Relaxed structures: In4Ga3As6Sb

One point defect at a time was put into In4Ga3As6Sb: Ga vacancy (next to 3 As and 1 Sb); In vacancy (site 4 of 4); Sb-on-In antisite (site 4 of 4). The perfect cell has 42 atoms. Its lattice was held, and the atoms relaxed.

A neutral Ga vacancy (next to 3 As and 1 Sb) in In4Ga3As6Sb (R3m), 42-atom cell, relaxed in r2SCAN:
41
Lattice="-6.3554 -3.6693 0 6.3554 -3.6693 0 2.1185 1.2231 24.2551" pbc="T T T"
As -2.118 -3.668 0.18
As 2.12 -3.67 0.18
As 0 0 0.192
Ga -2.122 -3.67 2.647
Ga 2.116 -3.672 2.647
Ga -0.003 -0.002 2.662
As -0.003 -2.456 3.412
As -4.234 -2.445 3.413
As 4.227 -2.444 3.412
In -0.005 -2.462 6.081
In -4.236 -2.446 6.082
In 4.221 -2.443 6.081
As -2.103 -1.214 7.043
As -0.008 -4.922 7.05
As 2.089 -1.215 7.05
Ga -0.013 -5.014 9.514
Ga -2.025 -1.169 9.505
Ga 2.007 -1.174 9.514
Sb -2.132 -3.672 10.38
Sb 2.109 -3.679 10.38
Sb -0.017 -0.01 10.881
Ga -2.119 -3.661 13.056
Ga 2.125 -3.674 13.056
As -4.244 -2.45 13.6
As 0.007 -2.441 13.588
As 4.245 -2.443 13.588
In -4.232 -2.443 16.234
In 0.011 -2.426 16.226
In 4.259 -2.447 16.226
As 0.011 -4.886 17.228
As -2.105 -1.215 17.232
As 2.129 -1.217 17.228
In 0.006 -4.885 19.871
In -2.113 -1.22 19.874
In 2.128 -1.222 19.871
As -2.113 -3.665 20.84
As 2.125 -3.667 20.84
As 0.008 0.005 20.833
In -2.119 -3.668 23.489
In 2.119 -3.671 23.489
In 0.003 0.002 23.483

A neutral Ga vacancy (next to 3 As and 1 Sb) in In4Ga3As6Sb (R3m), 42-atom cell, relaxed in PBEsol:
41
Lattice="-6.3358 -3.658 0 6.3358 -3.658 0 2.1119 1.2193 24.1758" pbc="T T T"
As -2.112 -3.655 0.176
As 2.114 -3.659 0.176
As -0.002 -0.001 0.195
Ga -2.113 -3.657 2.653
Ga 2.112 -3.659 2.653
Ga -0.002 -0.001 2.678
As 0 -2.451 3.415
As -4.215 -2.434 3.417
As 4.213 -2.433 3.415
In -0.001 -2.452 6.085
In -4.214 -2.433 6.087
In 4.212 -2.432 6.085
As -0.002 -4.916 7.076
As -2.08 -1.201 7.074
As 2.078 -1.202 7.076
Ga -0.006 -5.097 9.543
Ga -1.923 -1.11 9.541
Ga 1.919 -1.115 9.543
Sb -2.118 -3.658 10.323
Sb 2.109 -3.663 10.323
Sb -0.005 -0.003 11.247
Ga -2.113 -3.655 12.971
Ga 2.114 -3.66 12.971
As -4.26 -2.46 13.478
As 4.26 -2.457 13.472
As 0.002 -2.398 13.472
In -4.247 -2.452 16.128
In 4.253 -2.453 16.122
In 0.002 -2.406 16.122
As 0.002 -4.86 17.121
As -2.121 -1.224 17.122
As 2.127 -1.226 17.121
In 0.001 -4.87 19.767
In -2.113 -1.22 19.768
In 2.119 -1.222 19.767
As -2.111 -3.656 20.747
As 2.114 -3.658 20.747
As 0.004 0.002 20.732
In -2.115 -3.656 23.399
In 2.112 -3.661 23.399
In 0.004 0.002 23.387

A neutral In vacancy (site 4 of 4) in In4Ga3As6Sb (R3m), 42-atom cell, relaxed in r2SCAN:
41
Lattice="-6.3554 -3.6693 0 6.3554 -3.6693 0 2.1185 1.2231 24.2551" pbc="T T T"
As -2.107 -3.663 0.264
As 2.113 -3.663 0.264
As 0.002 -0.007 0.264
Ga -2.081 -3.648 2.761
Ga 2.088 -3.648 2.759
Ga 0.003 -0.037 2.759
As -4.234 -2.444 3.441
As 4.24 -2.445 3.441
As 0.004 -2.444 3.575
In -4.237 -2.447 6.121
In 4.236 -2.446 6.121
As 0 -4.609 6.826
As -1.873 -1.365 6.826
As 1.871 -1.366 6.825
Ga -0.004 -4.886 9.23
Ga -2.115 -1.23 9.23
Ga 2.106 -1.23 9.231
Sb -2.118 -3.669 10.26
Sb 2.111 -3.669 10.26
Sb -0.004 -0.007 10.26
Ga -2.131 -3.676 12.934
Ga 2.125 -3.676 12.935
Ga 6.353 -3.661 12.935
As -4.239 -2.448 13.708
As -0.002 -2.448 13.687
As 4.234 -2.447 13.708
In -4.238 -2.448 16.375
In 0 -2.446 16.359
In 4.235 -2.446 16.375
As -0.001 -4.89 17.317
As -2.117 -1.225 17.317
As 2.115 -1.225 17.322
In 0.001 -4.89 19.974
In -2.116 -1.223 19.974
In 2.119 -1.223 19.982
As -2.115 -3.667 20.922
As 2.12 -3.671 20.922
As 6.354 -3.666 20.922
In -2.115 -3.667 23.587
In 2.121 -3.669 23.586
In 6.357 -3.667 23.586

A neutral In vacancy (site 4 of 4) in In4Ga3As6Sb (R3m), 42-atom cell, relaxed in PBEsol:
41
Lattice="-6.3358 -3.658 0 6.3358 -3.658 0 2.1119 1.2193 24.1758" pbc="T T T"
As -2.099 -3.65 0.296
As 2.105 -3.651 0.295
As 0.002 -0.01 0.295
Ga -2.058 -3.627 2.795
Ga 2.063 -3.626 2.792
Ga 0.003 -0.058 2.792
As 2.115 -6.094 3.442
As 4.227 -2.438 3.442
As 0.004 -2.436 3.692
In 2.112 -6.095 6.117
In 4.225 -2.44 6.117
As 0 -4.522 6.754
As -1.805 -1.397 6.754
As 1.809 -1.394 6.755
Ga -0.005 -4.871 9.159
Ga -2.109 -1.227 9.159
Ga 2.098 -1.227 9.163
Sb -2.112 -3.658 10.206
Sb 2.103 -3.659 10.207
Sb -0.006 -0.007 10.207
Ga -2.125 -3.666 12.883
Ga 2.12 -3.665 12.884
Ga 6.333 -3.647 12.884
As -4.226 -2.44 13.648
As -0.002 -2.44 13.621
As 4.221 -2.44 13.648
In -4.225 -2.441 16.307
In 0 -2.438 16.286
In 4.221 -2.439 16.307
As -0.001 -4.874 17.255
As -2.109 -1.222 17.255
As 2.108 -1.222 17.263
In 0.001 -4.874 19.904
In -2.109 -1.22 19.904
In 2.112 -1.219 19.915
As -2.108 -3.655 20.865
As 2.114 -3.661 20.864
As 6.334 -3.654 20.864
In -2.107 -3.655 23.522
In 2.115 -3.66 23.521
In 6.336 -3.655 23.521

A neutral Sb-on-In antisite (site 4 of 4) in In4Ga3As6Sb (R3m), 42-atom cell, spin-polarized, relaxed in r2SCAN:
42
Lattice="-6.3554 -3.6693 0 6.3554 -3.6693 0 2.1185 1.2231 24.2551" pbc="T T T"
As 0.003 -7.322 0.14
As -2.129 -3.675 0.141
As 2.134 -3.675 0.14
Ga -2.125 -3.673 2.582
Ga 2.133 -3.674 2.58
Ga 6.359 -3.655 2.58
As 0.004 -2.444 3.186
As -4.234 -2.444 3.343
As 4.24 -2.445 3.343
In -4.238 -2.448 5.988
Sb -0.003 -2.448 6.018
In 4.235 -2.447 5.988
As -0.001 -4.977 7.04
As 4.163 -4.851 7.04
As 2.186 -1.184 7.038
Ga -0.002 -4.906 9.489
Ga 4.224 -4.887 9.489
Ga 2.126 -1.218 9.488
Sb -2.114 -3.667 10.393
Sb 2.109 -3.667 10.393
Sb -0.002 -0.009 10.393
Ga -2.115 -3.667 13.053
Ga 2.111 -3.667 13.054
Ga -0.002 -0.008 13.054
As -4.239 -2.447 13.75
As 4.236 -2.448 13.75
As -0.004 -2.448 13.767
In 2.119 -6.112 16.392
In -0.002 -2.447 16.406
In 4.24 -2.447 16.392
As 0.001 -4.895 17.318
As 4.235 -4.89 17.318
As 2.122 -1.221 17.304
In 0 -4.894 19.944
In 4.235 -4.892 19.944
In 2.119 -1.223 19.926
As -2.123 -3.672 20.855
As 2.117 -3.664 20.855
As 0.004 -0.004 20.855
In -2.125 -3.673 23.479
In 2.121 -3.657 23.479
In 0.012 -0.004 23.479

A neutral Sb-on-In antisite (site 4 of 4) in In4Ga3As6Sb (R3m), 42-atom cell, spin-polarized, relaxed in PBEsol:
42
Lattice="-6.3358 -3.658 0 6.3358 -3.658 0 2.1119 1.2193 24.1758" pbc="T T T"
As -2.119 -3.662 0.144
As 2.124 -3.662 0.142
As 6.339 -3.645 0.142
Ga -2.121 -3.663 2.581
Ga 2.129 -3.664 2.579
Ga 6.34 -3.64 2.579
As 0.005 -2.436 3.192
As -4.221 -2.437 3.329
As 4.227 -2.437 3.329
In -4.224 -2.44 5.963
Sb -0.002 -2.44 5.992
In 4.222 -2.438 5.963
As 0.001 -4.957 7.01
As 4.155 -4.837 7.01
As 2.177 -1.182 7.009
Ga -0.001 -4.887 9.457
Ga 4.214 -4.873 9.457
Ga 2.117 -1.216 9.456
Sb -2.109 -3.656 10.361
Sb 2.105 -3.657 10.361
Sb -0.002 -0.007 10.361
Ga -2.109 -3.656 13.014
Ga 2.105 -3.656 13.016
Ga -0.001 -0.007 13.016
As -4.225 -2.439 13.702
As -0.004 -2.441 13.719
As 4.223 -2.44 13.702
In 2.113 -6.093 16.336
In 4.227 -2.44 16.336
In -0.002 -2.44 16.351
As 2.116 -1.217 17.247
As 0 -4.88 17.261
As 4.221 -4.875 17.261
In -0.002 -4.88 19.878
In 4.221 -4.877 19.878
In 2.111 -1.22 19.86
As -2.118 -3.661 20.787
As 2.109 -3.654 20.787
As 0.002 -0.004 20.787
In -2.116 -3.66 23.401
In 2.114 -3.648 23.402
In 0.009 -0.003 23.402
